Relaxed structures from a DFT study of K on Ga's site in Ga2O3 (C2/m)

They can include metastable forms and reference structures, such as a clean host or a free molecule. Learned potentials proposed many of the starting structures, and made any amorphous part.

A periodic cell (Ga31KO48, charge -1, net moment 1 μB), relaxed in DD-RSH-CAM:
80
Lattice="7.5168 1.5199 -5.6385 -6.1282 7.5993 -0.0024 4.7396 7.5993 5.6432" pbc="T T T"
O 3.43 6.021 -5.265
Ga 5.382 5.959 -4.726
Ga 5.333 2.998 -4.613
O 7.234 3.064 -4.274
O 1.085 7.569 -4.279
Ga 8.253 4.56 -3.962
Ga 2.078 6.064 -3.993
Ga 2.039 9.114 -4.027
O 5.025 1.505 -3.451
O 5.039 4.519 -3.464
O 4.74 7.156 -3.177
O 2.484 3.057 -2.238
O 2.523 6.093 -2.218
O 8.683 7.574 -2.151
O 2.525 9.096 -2.245
O 2.439 12.175 -2.169
Ga 5.474 4.539 -1.68
Ga -0.722 6.062 -1.662
Ga -0.726 9.136 -1.652
Ga 5.407 10.726 -1.648
Ga 5.482 7.566 -1.455
O 6.378 9.136 -1.519
O 0.3 4.569 -1.387
O 0.248 7.598 -1.389
O 0.316 10.623 -1.38
O 6.445 6.057 -1.303
O 6.434 12.193 -1.302
Ga 2.219 4.556 -1.057
Ga 8.351 9.132 -1.072
Ga 2.22 10.628 -1.066
Ga 2.208 1.518 -1.024
Ga 8.347 6.07 -1.004
Ga 2.157 7.603 -1.044
O -2.076 5.818 -0.458
O -2.084 9.352 -0.461
O 4.127 4.602 -0.4
O 10.242 9.113 -0.368
O 4.1 13.666 -0.376
O 4.077 7.623 -0.32
O 4.097 10.656 -0.342
O -4.331 7.587 0.188
O 2 3.103 0.331
O 2.1 6.056 0.314
O 2.097 9.177 0.321
O 8.172 7.62 0.36
O 8.168 10.606 0.357
O 2.048 12.172 0.391
Ga 3.953 6.116 1.029
Ga -2.201 10.682 1.017
Ga 3.924 12.162 1.043
Ga 3.938 15.187 1.036
Ga 3.937 9.146 1.051
K -2.195 7.573 1.302
O 5.859 9.113 1.304
O -0.264 4.583 1.407
O 5.861 6.119 1.357
O 0.091 7.601 1.371
O -0.265 10.638 1.377
O 5.829 12.151 1.373
Ga 6.821 10.64 1.643
Ga 0.839 6.05 1.683
Ga 6.858 7.616 1.682
Ga 0.807 9.168 1.673
Ga 0.68 12.176 1.655
O 3.618 4.656 2.168
O 3.607 7.633 2.205
O 3.606 10.65 2.204
O 3.61 13.677 2.189
O -2.78 9.58 2.391
O 1.088 12.156 3.425
O 1.196 15.206 3.423
O 1.159 9.156 3.473
Ga -2.088 12.151 3.935
Ga 4.078 7.599 3.98
Ga 4.076 10.648 3.967
O 5.037 9.133 4.205
O -1.111 13.66 4.22
Ga 0.801 10.659 4.595
Ga 0.805 13.691 4.606
O 2.719 10.575 5.254
